Relaxed structures: CdS

Biaxial strain was applied to CdS in the (111) plane. Positive strain is tensile. The atoms and the rest of the lattice relaxed, so that the only stress is the imposed one.

CdS (F-43m), -3% biaxial strain in the (111) plane, relaxed in PBE (Quantum ESPRESSO):
{"group": "R3m", "cell": {"a": 4.071, "c": 10.542}, "sites": [["Cd", "3a", 0, 0, 0.004], ["S", "3a", 0, 0, 0.246]]}

CdS (F-43m), -3% biaxial strain in the (111) plane, relaxed in TPSS (VASP):
{"group": "R3m", "cell": {"a": 4.073, "c": 10.554}, "sites": [["Cd", "3a", 0, 0, 0.9959], ["S", "3a", 0, 0, 0.7541]]}

CdS (F-43m), -1.5% biaxial strain in the (111) plane, relaxed in PBE (Quantum ESPRESSO):
{"group": "R3m", "cell": {"a": 4.134, "c": 10.41}, "sites": [["Cd", "3a", 0, 0, 0.0019], ["S", "3a", 0, 0, 0.2481]]}

CdS (F-43m), -1.5% biaxial strain in the (111) plane, relaxed in TPSS (VASP):
{"group": "R3m", "cell": {"a": 4.136, "c": 10.419}, "sites": [["Cd", "3a", 0, 0, 0.002], ["S", "3a", 0, 0, 0.248]]}

CdS (F-43m), +1.5% biaxial strain in the (111) plane, relaxed in PBE (Quantum ESPRESSO):
{"group": "R3m", "cell": {"a": 4.26, "c": 10.154}, "sites": [["Cd", "3a", 0, 0, 0.0018], ["S", "3a", 0, 0, 0.7482]]}

CdS (F-43m), +1.5% biaxial strain in the (111) plane, relaxed in TPSS (VASP):
{"group": "R3m", "cell": {"a": 4.262, "c": 10.155}, "sites": [["Cd", "3a", 0, 0, 0.0019], ["S", "3a", 0, 0, 0.7481]]}

CdS (F-43m), +3% biaxial strain in the (111) plane, relaxed in PBE (Quantum ESPRESSO):
{"group": "R3m", "cell": {"a": 4.323, "c": 10.031}, "sites": [["Cd", "3a", 0, 0, 0.0035], ["S", "3a", 0, 0, 0.7465]]}

CdS (F-43m), +3% biaxial strain in the (111) plane, relaxed in TPSS (VASP):
{"group": "R3m", "cell": {"a": 4.325, "c": 10.029}, "sites": [["Cd", "3a", 0, 0, 0.0037], ["S", "3a", 0, 0, 0.7463]]}

CdS (F-43m), +3% biaxial strain in the (111) plane, other dimensions held, relaxed in PBE (Quantum ESPRESSO):
{"group": "R3m", "cell": {"a": 4.323, "c": 10.281}, "sites": [["Cd", "3a", 0, 0, 0.0017], ["S", "3a", 0, 0, 0.7483]]}

CdS (F-43m), +3% biaxial strain in the (111) plane, other dimensions held, relaxed in TPSS (VASP):
{"group": "R3m", "cell": {"a": 4.325, "c": 10.285}, "sites": [["Cd", "3a", 0, 0, 0.0018], ["S", "3a", 0, 0, 0.7482]]}
